Relaxed structures: CaSnO3

Films of CaSnO3 with (100) faces were cut to different thicknesses. Each has the bulk's composition, and bare surfaces. The in-plane lattice was held at the bulk's, and all atoms relaxed.

The (100) surface of CaSnO3 (Pnma), 5.7 Å film, relaxed in HSE06:
20
Lattice="7.8885 0 0 0 5.5102 0 0 0 18.1205" pbc="T T F"
O 4.051 3.894 6.66
O 7.781 3.894 6.66
Ca 1.972 2.997 7.089
Ca 5.916 2.682 7.376
O 5.916 0.41 7.583
Sn 4 5.333 7.961
Sn 7.833 5.333 7.961
O 1.972 5.009 8.209
O 0.357 1.754 8.329
O 3.587 1.754 8.329
O 4.302 4.509 9.792
O 7.531 4.509 9.792
O 5.916 2.254 9.912
Sn 0.055 2.578 10.16
Sn 3.889 2.578 10.16
O 1.972 3.165 10.538
Ca 1.972 5.437 10.745
Ca 5.916 0.242 11.031
O 0.107 1.139 11.461
O 3.837 1.139 11.461

The (100) surface of CaSnO3 (Pnma), 5.7 Å film, relaxed in PBEsol:
20
Lattice="7.8906 0 0 0 5.5059 0 0 0 18.1205" pbc="T T F"
O 4.053 3.876 6.657
O 7.783 3.876 6.657
Ca 1.973 3 7.083
Ca 5.918 2.685 7.4
O 5.918 0.433 7.544
Sn 4.005 5.329 7.959
Sn 7.831 5.329 7.959
O 1.973 4.973 8.244
O 0.375 1.767 8.31
O 3.57 1.767 8.31
O 4.321 4.52 9.81
O 7.515 4.52 9.81
O 5.918 2.22 9.876
Sn 0.06 2.576 10.162
Sn 3.886 2.576 10.162
O 1.973 3.186 10.576
Ca 1.973 5.438 10.72
Ca 5.918 0.247 11.038
O 0.108 1.123 11.463
O 3.837 1.123 11.463

The (100) surface of CaSnO3 (Pnma), 5.7 Å film, relaxed in r2SCAN:
20
Lattice="7.8948 0 0 0 5.5131 0 0 0 18.1205" pbc="T T F"
O 4.056 3.889 6.654
O 7.786 3.889 6.654
Ca 1.974 2.99 7.079
Ca 5.921 2.689 7.395
O 5.921 0.417 7.573
Sn 4.002 5.339 7.952
Sn 7.84 5.339 7.952
O 1.974 5.002 8.213
O 0.363 1.762 8.329
O 3.585 1.762 8.329
O 4.31 4.518 9.792
O 7.532 4.518 9.792
O 5.921 2.246 9.908
Sn 0.055 2.583 10.169
Sn 3.893 2.583 10.169
O 1.974 3.173 10.547
Ca 1.974 5.446 10.726
Ca 5.921 0.234 11.041
O 0.109 1.133 11.466
O 3.839 1.133 11.466

The (100) surface of CaSnO3 (Pnma), 8.5 Å film, relaxed in HSE06:
30
Lattice="7.8885 0 0 0 5.5102 0 0 0 20.9641" pbc="T T F"
O 4.081 3.837 6.68
O 7.751 3.837 6.68
Ca 1.972 2.978 7.301
O 5.916 0.625 7.37
Ca 5.916 2.851 7.662
Sn 4.039 5.455 7.748
Sn 7.793 5.455 7.748
O 1.972 5.253 7.759
O 0.346 1.719 8.662
O 3.598 1.719 8.662
O 4.342 4.488 9.492
O 7.49 4.488 9.492
Ca 1.972 0.081 10.099
O 5.916 2.214 10.365
Sn 0 2.755 10.482
Sn 3.944 2.755 10.482
O 1.972 3.297 10.599
Ca 5.916 5.429 10.865
O 0.398 1.022 11.472
O 3.546 1.022 11.472
O 4.29 3.791 12.302
O 7.542 3.791 12.302
Sn 0.095 0.055 13.216
Sn 3.849 0.055 13.216
O 5.916 0.258 13.205
Ca 1.972 2.659 13.302
O 1.972 4.885 13.594
Ca 5.916 2.532 13.663
O 0.137 1.673 14.284
O 3.807 1.673 14.284

The (100) surface of CaSnO3 (Pnma), 8.5 Å film, relaxed in PBEsol:
30
Lattice="7.8906 0 0 0 5.5059 0 0 0 20.9641" pbc="T T F"
O 4.094 3.798 6.693
O 7.741 3.798 6.693
O 5.918 0.662 7.34
Ca 1.973 2.964 7.29
Ca 5.918 2.857 7.73
O 1.973 5.219 7.734
Sn 4.048 5.448 7.732
Sn 7.788 5.448 7.732
O 0.389 1.717 8.663
O 3.557 1.717 8.663
O 4.365 4.496 9.497
O 7.471 4.496 9.497
Ca 1.973 0.097 10.068
O 5.918 2.172 10.324
Sn 0 2.753 10.482
Sn 3.945 2.753 10.482
O 1.973 3.334 10.64
Ca 5.918 5.409 10.896
O 0.42 1.01 11.467
O 3.525 1.01 11.467
O 4.334 3.789 12.301
O 7.502 3.789 12.301
Sn 0.102 0.058 13.233
Sn 3.843 0.058 13.233
O 5.918 0.287 13.23
Ca 1.973 2.649 13.234
O 1.973 4.844 13.624
Ca 5.918 2.542 13.674
O 0.149 1.708 14.272
O 3.796 1.708 14.272

The (100) surface of CaSnO3 (Pnma), 8.5 Å film, relaxed in r2SCAN:
30
Lattice="7.8948 0 0 0 5.5131 0 0 0 20.9641" pbc="T T F"
O 4.092 3.818 6.685
O 7.75 3.818 6.685
Ca 1.974 2.963 7.288
O 5.921 0.637 7.37
Ca 5.921 2.857 7.718
O 1.974 5.244 7.738
Sn 4.043 5.457 7.733
Sn 7.8 5.457 7.733
O 0.365 1.715 8.669
O 3.582 1.715 8.669
O 4.349 4.491 9.486
O 7.493 4.491 9.486
Ca 1.974 0.089 10.087
O 5.921 2.204 10.342
Sn 0 2.757 10.482
Sn 3.947 2.757 10.482
O 1.974 3.309 10.622
Ca 5.921 5.424 10.877
O 0.402 1.022 11.478
O 3.545 1.022 11.478
O 4.313 3.798 12.295
O 7.529 3.798 12.295
Sn 0.095 0.056 13.231
Sn 3.852 0.056 13.231
O 5.921 0.269 13.226
Ca 1.974 2.656 13.246
O 1.974 4.876 13.594
Ca 5.921 2.55 13.676
O 0.145 1.695 14.279
O 3.802 1.695 14.279

The (100) surface of CaSnO3 (Pnma), 11.4 Å film, relaxed in HSE06:
40
Lattice="7.8885 0 0 0 5.5102 0 0 0 23.8076" pbc="T T F"
O 4.07 3.806 6.68
O 7.763 3.806 6.68
Ca 1.972 2.948 7.309
O 5.916 0.575 7.355
Ca 5.916 2.804 7.601
O 1.972 5.198 7.826
Sn 4.035 5.414 7.768
Sn 7.797 5.414 7.768
O 0.355 1.688 8.655
O 3.59 1.688 8.655
O 4.34 4.476 9.512
O 7.493 4.476 9.512
Ca 1.972 0.037 10.204
O 5.916 2.14 10.252
Sn 3.977 2.702 10.442
Sn 7.855 2.702 10.442
O 1.972 3.23 10.578
Ca 5.916 5.412 10.916
O 0.395 1.048 11.6
O 3.549 1.048 11.6
O 4.339 3.803 12.208
O 7.493 3.803 12.208
Ca 1.972 2.657 12.892
O 5.916 0.475 13.229
Sn 0.033 5.457 13.366
Sn 3.911 5.457 13.366
Ca 5.916 2.792 13.603
O 1.972 4.895 13.556
O 0.395 1.72 14.296
O 3.549 1.72 14.296
O 4.299 4.443 15.152
O 7.534 4.443 15.152
O 5.916 2.443 15.981
Sn 0.091 2.659 16.04
Sn 3.853 2.659 16.04
Ca 1.972 0.049 16.206
Ca 5.916 0.193 16.498
O 1.972 3.33 16.452
O 0.126 1.051 17.128
O 3.818 1.051 17.128

The (100) surface of CaSnO3 (Pnma), 11.4 Å film, relaxed in PBEsol:
40
Lattice="7.8906 0 0 0 5.5059 0 0 0 23.8076" pbc="T T F"
O 4.083 3.758 6.695
O 7.753 3.758 6.695
O 5.918 0.606 7.311
Ca 1.973 2.929 7.309
Ca 5.918 2.803 7.665
Sn 4.044 5.406 7.745
Sn 7.792 5.406 7.745
O 1.973 5.173 7.782
O 0.399 1.678 8.663
O 3.546 1.678 8.663
O 4.357 4.495 9.518
O 7.478 4.495 9.518
Ca 1.973 0.073 10.15
O 5.918 2.11 10.188
Sn 3.979 2.709 10.443
Sn 7.857 2.709 10.443
O 1.973 3.278 10.585
Ca 5.918 5.412 10.927
O 0.424 1.045 11.595
O 3.521 1.045 11.595
O 4.37 3.798 12.213
O 7.466 3.798 12.213
Ca 1.973 2.659 12.881
O 5.918 0.525 13.222
Sn 0.034 5.462 13.365
Sn 3.911 5.462 13.365
O 1.973 4.863 13.62
Ca 5.918 2.826 13.658
O 0.412 1.742 14.29
O 3.533 1.742 14.29
O 4.345 4.431 15.144
O 7.491 4.431 15.144
O 5.918 2.42 16.026
Ca 1.973 0.05 16.143
Sn 0.099 2.653 16.063
Sn 3.846 2.653 16.063
Ca 5.918 0.176 16.499
O 1.973 3.359 16.496
O 0.138 1.005 17.112
O 3.808 1.005 17.112

The (100) surface of CaSnO3 (Pnma), 11.4 Å film, relaxed in r2SCAN:
40
Lattice="7.8948 0 0 0 5.5131 0 0 0 23.8076" pbc="T T F"
O 4.082 3.782 6.686
O 7.761 3.782 6.686
O 5.921 0.587 7.348
Ca 1.974 2.931 7.303
Ca 5.921 2.81 7.66
Sn 4.039 5.416 7.746
Sn 7.803 5.416 7.746
O 1.974 5.197 7.787
O 0.375 1.679 8.668
O 3.572 1.679 8.668
O 4.347 4.483 9.502
O 7.495 4.483 9.502
Ca 1.974 0.061 10.171
O 5.921 2.14 10.227
Sn 3.978 2.711 10.445
Sn 7.864 2.711 10.445
O 1.974 3.255 10.58
Ca 5.921 5.42 10.911
O 0.404 1.05 11.599
O 3.544 1.05 11.599
O 4.351 3.806 12.208
O 7.491 3.806 12.208
Ca 1.974 2.664 12.897
O 5.921 0.498 13.228
Sn 0.031 5.468 13.362
Sn 3.916 5.468 13.362
Ca 5.921 2.817 13.636
O 1.974 4.897 13.581
O 0.4 1.727 14.305
O 3.548 1.727 14.305
O 4.323 4.436 15.14
O 7.52 4.436 15.14
O 5.921 2.441 16.02
Ca 1.974 0.053 16.148
Sn 0.092 2.66 16.062
Sn 3.856 2.66 16.062
Ca 5.921 0.174 16.505
O 1.974 3.344 16.46
O 0.134 1.025 17.122
O 3.813 1.025 17.122

The (100) surface of CaSnO3 (Pnma), 11.4 Å film, relaxed in r2SCAN+rVV10:
40
Lattice="7.871 0 0 0 5.4961 0 0 0 23.8076" pbc="T T F"
O 4.072 3.761 6.696
O 7.735 3.761 6.696
Ca 1.968 2.913 7.309
O 5.903 0.591 7.351
Ca 5.903 2.805 7.691
Sn 4.028 5.4 7.747
Sn 7.779 5.4 7.747
O 1.968 5.184 7.783
O 0.38 1.672 8.679
O 3.556 1.672 8.679
O 4.337 4.472 9.504
O 7.469 4.472 9.504
Ca 1.968 0.067 10.164
O 5.903 2.13 10.223
Sn 3.966 2.705 10.449
Sn 7.841 2.705 10.449
O 1.968 3.252 10.583
Ca 5.903 5.404 10.914
O 0.406 1.045 11.6
O 3.53 1.045 11.6
O 4.341 3.793 12.208
O 7.465 3.793 12.208
Ca 1.968 2.656 12.894
O 5.903 0.504 13.225
Sn 0.03 5.453 13.358
Sn 3.905 5.453 13.358
Ca 5.903 2.816 13.644
O 1.968 4.878 13.584
O 0.402 1.724 14.303
O 3.534 1.724 14.303
O 4.315 4.42 15.128
O 7.491 4.42 15.128
O 5.903 2.436 16.025
Ca 1.968 0.057 16.116
Sn 0.092 2.652 16.061
Sn 3.843 2.652 16.061
Ca 5.903 0.165 16.498
O 1.968 3.339 16.457
O 0.136 1.013 17.111
O 3.799 1.013 17.111
